Tetragonal YScP2O8 from first principles

This crystal was built from ScPO4 (I41/amd) by replacing 50% of the Sc by Y in an ordered pattern.

Method
The geometry is from PBEsol (VASP, 520 eV cutoff) under symmetry constraints. Single-point runs followed with the hybrid HSE06 (VASP). Values from the machine-learned potential SevenNet-0 follow a separate relaxation.

Computing times, on virtual CPUs of a shared server
Method | k-points | One run
PBEsol (VASP) | 6×6×6 | not given
TPSS (Quantum ESPRESSO) | 6×6×6 | 6.4 min on 12 CPUs
HSE06 (VASP) | 3×3×3 | not given
SevenNet-0 | n/a | under 1 s on 1 CPU
One run is the wall time to compute the 12-atom cell from scratch, at fixed geometry with those k-points, plus any analysis of its bands, orbitals and charges, which differs between methods.

The formation energy's elemental references include orthorhombic P.

Structure
data_YScP2O8
_symmetry_space_group_name_H-M 'I-4m2'
_symmetry_Int_Tables_number 119
_cell_length_a 6.752
_cell_length_b 6.752
_cell_length_c 5.888
_cell_angle_alpha 90
_cell_angle_beta 90
_cell_angle_gamma 90
loop_
_atom_site_label
_atom_site_fract_x
_atom_site_fract_y
_atom_site_fract_z
O1 0 0.1813 0.3382
O2 0.3256 0 0.0806
P1 0.5 0 0.25
P2 0 0 0.5
Y1 0 0 0
Sc1 0 0.5 0.25

Properties
Method | Band gap (eV) | Formation energy (eV/atom) | Volume per atom (Å³) | Mean static permittivity
PBEsol | 4.35 | −3.075 | 11.19 | 11.1
HSE06 | 6.43 | n/a | n/a | n/a
SevenNet-0 | n/a | −2.987 | 11.60 | n/a

In PBEsol the gap is indirect; the valence edge is mainly O p; the conduction edge is mainly Sc d.

Experiment
The measured lattice constant a is 6.746 Å at 295 K (Spassky et al., 2022; on samples of about this composition whose sites are disordered), while PBEsol gives 6.752 Å for the parent's cell size. The measured lattice constant c is 5.911 Å at 295 K (Spassky et al., 2022; on samples of about this composition whose sites are disordered), while PBEsol gives 5.888 Å for the parent's cell size.

Stability
At 0 K, PBEsol finds no imaginary vibration at the zone centre. Its PBEsol energy of mixing from ScPO4 and YPO4 in the I41/amd structure is +18 meV/atom.